Crystal record: WV3C4 (Pmm2)

WV3C4 was built from WMo3C4 (Pmm2; itself made from MoC by substitution) by replacing Mo by V.

How was it computed?
Our DFT code relaxed the cell in r2SCAN, with our DFT code's soft PAW datasets, plane waves to 500 eV, Gaussian smearing of 0.1 eV. A copy was also relaxed with the hybrid HSE06 (our DFT code) and PBEsol (our DFT code).

Computing times, on virtual CPUs of a shared AMD EPYC server
Method | k-points | One run
r2SCAN (our DFT code) | 14×7×8 | 1.8 min on 1 CPU
PBEsol (our DFT code) | 14×7×8 | 67 s on 1 CPU
TM (VASP) | 14×7×8 | not given
r2SCAN+SOC (our DFT code) | 14×7×8 | 2.1 min on 4 CPUs
HSE06 (our DFT code) | 11×6×7 | 69 s on 4 CPUs
HISS (our DFT code) | 11×6×7 | 79 s on 4 CPUs
One run is the wall time to compute the 8-atom cell from scratch, at fixed geometry with those k-points, plus any analysis of its bands, orbitals and charges, which differs between methods.

The formation energy's elemental references include diamond-cubic C. HSE06 tends to make a metal's bands too wide and its moments too large, so a GGA is often nearer to measurement. The density of states is a broadened average over interpolated bands, and can be 20% or more from the value at the Fermi level itself.

Where are the atoms?
{"space_group": "Pmm2 (No. 25)", "abc_angstrom": [2.709, 5.703, 4.939], "angles": [90, 90, 90], "sites": [["C", "2h", 0.5, 0.2547, 0.3303], ["C", "1d", 0.5, 0.5, 0.8339], ["C", "1c", 0.5, 0, 0.8392], ["V", "2g", 0, 0.2501, 0.997], ["V", "1b", 0, 0.5, 0.5066], ["W", "1a", 0, 0, 0.499]]}

What is known of its stability?
At 0 K, r2SCAN finds no imaginary vibration in a supercell of 160 atoms.

What does the calculation predict?
Formation energy (eV/atom): r2SCAN gives −0.174, HSE06 gives −0.133, PBEsol gives −0.160
Volume per atom (Å³): r2SCAN gives 9.54, HSE06 gives 9.35, PBEsol gives 9.35
Bulk modulus (GPa): PBEsol gives 321
Density of states at E_F (states/eV per atom): r2SCAN gives 0.86, HSE06 gives 0.51, PBEsol gives 0.92
Shear modulus (GPa): PBEsol gives 171
Debye temperature from elasticity (K): PBEsol gives 704

It has no band gap in r2SCAN, and the states at the Fermi level are mainly V d. It has none in HSE06 or HISS either.